Relaxed structures: HfZrVS6

In a sheet of HfZrVS6, one V atom in 4 was replaced by Cr, In or Ta. All runs used one cell of 36 atoms, in which the atoms and the in-plane lattice relaxed.

A sheet of HfZrVS6, spin-polarized, relaxed in PBEsol:
36
Lattice="12.0703 0 0 -6.0352 10.4532 0 0 0 15.895" pbc="T T F"
S 2.079 0.087 6.503
S 8.114 0.087 6.503
S 4.921 1.757 6.503
S 10.956 1.757 6.503
S 2.053 3.383 6.503
S 8.088 3.383 6.503
S -0.939 5.313 6.503
S 5.096 5.313 6.503
S 1.903 6.984 6.503
S 7.938 6.984 6.503
S -0.965 8.61 6.503
S 5.071 8.61 6.503
Zr 0 0 7.948
Zr 6.035 0 7.948
V 3.018 1.742 7.948
V 9.053 1.742 7.948
Hf 0 3.484 7.948
Hf 6.035 3.484 7.948
Zr -3.018 5.227 7.948
Zr 3.018 5.227 7.948
V 0 6.969 7.948
V 6.035 6.969 7.948
Hf -3.018 8.711 7.948
Hf 3.018 8.711 7.948
S 3.956 0.087 9.392
S 9.991 0.087 9.392
S 1.114 1.757 9.392
S 7.15 1.757 9.392
S 3.982 3.383 9.392
S 10.017 3.383 9.392
S 0.939 5.313 9.392
S 6.974 5.313 9.392
S -1.903 6.984 9.392
S 4.132 6.984 9.392
S 0.965 8.61 9.392
S 7 8.61 9.392

A sheet of HfZrVS6, spin-polarized, relaxed in r2SCAN:
36
Lattice="12.3408 0 0 -6.1704 10.6875 0 0 0 15.895" pbc="T T F"
S 2.122 0.08 6.527
S 8.292 0.08 6.527
S 5.041 1.798 6.527
S 11.211 1.798 6.527
S 2.093 3.466 6.527
S 8.264 3.466 6.527
S -0.963 5.423 6.527
S 5.207 5.423 6.527
S 1.955 7.142 6.527
S 8.126 7.142 6.527
S -0.992 8.81 6.527
S 5.178 8.81 6.527
Zr 0 0 7.948
Zr 6.17 0 7.948
V 3.085 1.781 7.948
V 9.256 1.781 7.948
Hf 0 3.562 7.948
Hf 6.17 3.562 7.948
Zr -3.085 5.344 7.948
Zr 3.085 5.344 7.948
V 0 7.125 7.948
V 6.17 7.125 7.948
Hf -3.085 8.906 7.948
Hf 3.085 8.906 7.948
S 4.049 0.08 9.368
S 10.219 0.08 9.368
S 1.13 1.798 9.368
S 7.3 1.798 9.368
S 4.077 3.466 9.368
S 10.248 3.466 9.368
S 0.963 5.423 9.368
S 7.134 5.423 9.368
S -1.955 7.142 9.368
S 4.215 7.142 9.368
S 0.992 8.81 9.368
S 7.162 8.81 9.368

Cr substituting for V in a sheet of HfZrVS6, 1 in 4, spin-polarized, relaxed in PBEsol:
36
Lattice="12.0701 0 0 -6.035 10.453 0 0 0 15.895" pbc="T T F"
S 2.075 0.077 6.491
S 8.121 0.091 6.511
S 4.931 1.758 6.491
S 10.951 1.755 6.506
S 2.047 3.391 6.491
S 8.093 3.38 6.511
S -0.939 5.318 6.511
S 5.097 5.319 6.506
S 1.896 6.987 6.511
S 7.934 6.981 6.511
S -0.96 8.606 6.506
S 5.071 8.601 6.511
Zr 0.035 0.02 7.948
Zr 6 0.02 7.948
Cr 3.018 1.742 7.948
V 9.053 1.729 7.948
Hf 0.016 3.475 7.948
Hf 6.019 3.475 7.948
Zr -3.018 5.227 7.948
Zr 3.018 5.187 7.948
V 0.012 6.975 7.948
V 6.023 6.975 7.948
Hf -3.018 8.73 7.948
Hf 3.018 8.711 7.948
S 3.96 0.077 9.404
S 9.984 0.091 9.384
S 1.104 1.758 9.404
S 7.155 1.755 9.389
S 3.988 3.391 9.404
S 10.013 3.38 9.384
S 0.938 5.319 9.389
S 6.974 5.318 9.384
S -1.899 6.981 9.384
S 4.139 6.987 9.384
S 0.964 8.601 9.384
S 6.995 8.606 9.389

Cr substituting for V in a sheet of HfZrVS6, 1 in 4, spin-polarized, relaxed in r2SCAN:
36
Lattice="12.3228 0 0 -6.1614 10.6719 0 0 0 15.895" pbc="T T F"
S 2.106 0.055 6.503
S 8.295 0.087 6.535
S 5.061 1.796 6.503
S 11.196 1.795 6.519
S 2.076 3.485 6.503
S 8.268 3.453 6.535
S -0.963 5.434 6.535
S 5.199 5.414 6.519
S 1.939 7.14 6.535
S 8.098 7.121 6.535
S -0.992 8.799 6.519
S 5.17 8.781 6.535
Zr 0.039 0.022 7.948
Zr 6.123 0.022 7.948
Cr 3.081 1.779 7.948
V 9.242 1.774 7.948
Hf 0.03 3.54 7.948
Hf 6.132 3.54 7.948
Zr -3.081 5.336 7.948
Zr 3.081 5.291 7.948
V 0.004 7.117 7.948
V 6.157 7.117 7.948
Hf -3.081 8.928 7.948
Hf 3.081 8.893 7.948
S 4.056 0.055 9.392
S 10.189 0.087 9.36
S 1.101 1.796 9.392
S 7.288 1.795 9.376
S 4.086 3.485 9.392
S 10.216 3.453 9.36
S 0.963 5.414 9.376
S 7.124 5.434 9.36
S -1.937 7.121 9.36
S 4.223 7.14 9.36
S 0.992 8.781 9.36
S 7.153 8.799 9.376

In substituting for V in a sheet of HfZrVS6, 1 in 4, spin-polarized, relaxed in PBEsol:
36
Lattice="12.2022 0 0 -6.1011 10.5674 0 0 0 15.895" pbc="T T F"
S 5.187 1.779 6.429
S 1.967 3.603 6.429
S -4.103 10.469 6.429
S 8.231 0.088 6.522
S 11.058 1.776 6.522
S 8.21 3.42 6.521
S -0.965 5.401 6.521
S 5.161 5.386 6.522
S 8.008 7.031 6.521
S 1.909 7.084 6.522
S -0.966 8.689 6.522
S 5.112 8.679 6.522
In 3.051 1.761 7.948
V 9.152 1.759 7.948
Hf -0.016 3.532 7.948
Hf 6.117 3.532 7.948
Zr -3.051 5.284 7.948
Zr 3.051 5.295 7.948
V 0.002 7.046 7.948
V 6.099 7.046 7.948
Hf -3.051 8.788 7.948
Hf 3.051 8.806 7.948
Zr 0.009 10.562 7.948
Zr 6.092 10.562 7.948
S 10.072 0.088 9.373
S 7.245 1.776 9.373
S 10.093 3.42 9.374
S 0.94 5.386 9.373
S 7.067 5.401 9.374
S -1.907 7.031 9.374
S 4.192 7.084 9.373
S 0.989 8.679 9.373
S 7.067 8.689 9.373
S 0.914 1.779 9.466
S 4.134 3.603 9.466
S -1.998 10.469 9.466

In substituting for V in a sheet of HfZrVS6, 1 in 4, spin-polarized, relaxed in r2SCAN:
36
Lattice="12.4366 0 0 -6.2183 10.7704 0 0 0 15.895" pbc="T T F"
S 8.388 0.084 6.539
S 5.271 1.814 6.454
S 11.288 1.812 6.541
S 8.365 3.488 6.539
S 2.011 3.658 6.454
S -0.985 5.501 6.539
S 5.253 5.473 6.541
S 1.952 7.222 6.539
S 8.165 7.167 6.539
S 5.206 8.85 6.539
S -0.995 8.87 6.541
S -4.174 10.683 6.454
In 3.109 1.795 7.948
V 9.327 1.798 7.948
Hf -0.005 3.593 7.948
Hf 6.224 3.593 7.948
Zr -3.109 5.385 7.948
Zr 3.109 5.391 7.948
V -0.002 7.179 7.948
V 6.221 7.179 7.948
Hf -3.109 8.969 7.948
Hf 3.109 8.975 7.948
Zr 0.005 10.768 7.948
Zr 6.213 10.768 7.948
S 10.267 0.084 9.356
S 0.947 1.814 9.441
S 7.367 1.812 9.354
S 10.289 3.488 9.356
S 4.207 3.658 9.441
S 0.965 5.473 9.354
S 7.203 5.501 9.356
S -1.947 7.167 9.356
S 4.267 7.222 9.356
S 1.012 8.85 9.356
S 7.214 8.87 9.354
S -2.045 10.683 9.441

Ta substituting for V in a sheet of HfZrVS6, 1 in 4, spin-polarized, relaxed in PBEsol:
36
Lattice="12.1305 0 0 -6.0653 10.5054 0 0 0 15.895" pbc="T T F"
S 2.064 0.045 6.489
S 8.156 0.077 6.494
S 4.994 1.765 6.489
S 11.013 1.766 6.513
S 2.04 3.443 6.489
S 8.13 3.409 6.496
S -0.952 5.337 6.496
S 5.121 5.337 6.513
S 1.92 7.025 6.494
S 7.985 7.013 6.496
S -0.971 8.654 6.513
S 5.086 8.656 6.494
Ta 3.033 1.751 7.948
V 9.098 1.752 7.948
Hf -0.046 3.528 7.948
Hf 6.111 3.528 7.948
Zr -3.033 5.253 7.948
Zr 3.033 5.317 7.948
V -0.001 7.003 7.948
V 6.067 7.003 7.948
Hf -3.033 8.701 7.948
Hf 3.033 8.754 7.948
Zr 0.056 10.473 7.948
Zr 6.01 10.473 7.948
S 4.002 0.045 9.406
S 10.039 0.077 9.401
S 1.071 1.765 9.406
S 7.183 1.766 9.382
S 4.026 3.443 9.406
S 10.065 3.409 9.399
S 0.944 5.337 9.382
S 7.017 5.337 9.399
S -1.919 7.013 9.399
S 4.145 7.025 9.401
S 0.979 8.656 9.401
S 7.036 8.654 9.382

Ta substituting for V in a sheet of HfZrVS6, 1 in 4, spin-polarized, relaxed in r2SCAN:
36
Lattice="12.3952 0 0 -6.1976 10.7346 0 0 0 15.895" pbc="T T F"
S 2.115 0.054 6.516
S 8.313 0.06 6.512
S 5.094 1.805 6.516
S 11.245 1.805 6.541
S 2.088 3.509 6.516
S 8.282 3.504 6.511
S -0.978 5.421 6.511
S 5.237 5.461 6.541
S 1.989 7.169 6.512
S 8.19 7.177 6.511
S -0.988 8.836 6.541
S 5.192 8.872 6.512
Ta 3.099 1.789 7.948
V 9.296 1.793 7.948
Hf -0.057 3.611 7.948
Hf 6.255 3.611 7.948
Zr -3.099 5.367 7.948
Zr 3.099 5.439 7.948
V -0.003 7.155 7.948
V 6.201 7.155 7.948
Hf -3.099 8.88 7.948
Hf 3.099 8.945 7.948
Zr 0.062 10.699 7.948
Zr 6.135 10.699 7.948
S 4.082 0.054 9.379
S 10.28 0.06 9.383
S 1.104 1.805 9.379
S 7.348 1.805 9.354
S 4.11 3.509 9.379
S 10.311 3.504 9.384
S 7.176 5.421 9.384
S 0.961 5.461 9.354
S -1.992 7.177 9.384
S 4.209 7.169 9.383
S 7.186 8.836 9.354
S 1.005 8.872 9.383
